Relaxed structures: PrTiGe

Films of PrTiGe with (100) faces were cut to different thicknesses. Each has the bulk's composition, and bare surfaces. The in-plane lattice was held at the bulk's, and all atoms relaxed.

PrTiGe (P4/nmm), spin-polarized, relaxed in PBEsol:
{"group": "P4/nmm", "origin": 2, "cell": {"a": 4.015, "c": 7.767}, "sites": [["Ge", "2c", 0.25, 0.25, 0.2285], ["Pr", "2c", 0.25, 0.25, 0.6412], ["Ti", "2a", 0.25, 0.75, 0]]}

The (100) surface of PrTiGe (P4/nmm), 4.0 Å film, spin-polarized, relaxed in PBEsol:
6
Lattice="4.0151 0 0 0 7.7674 0 0 0 15.0076" pbc="T T F"
Pr 0 4.977 6.336
Ti 2.008 0.187 6.561
Ge 0 1.844 6.772
Ge 2.008 5.924 8.235
Ti 0 7.581 8.447
Pr 2.008 2.79 8.672

The (100) surface of PrTiGe (P4/nmm), 8.0 Å film, spin-polarized, relaxed in PBEsol:
12
Lattice="4.0151 0 0 0 7.7674 0 0 0 19.0229" pbc="T T F"
Pr 0 5.274 6.267
Ti 2.008 0.609 6.798
Ge 0 2.221 6.913
Ge 2.008 6.116 8.207
Ti 0 0.121 8.607
Pr 2.008 3.07 8.955
Pr 0 4.697 10.067
Ti 2.008 7.647 10.416
Ge 0 1.651 10.816
Ge 2.008 5.546 12.11
Ti 0 7.158 12.225
Pr 2.008 2.493 12.756
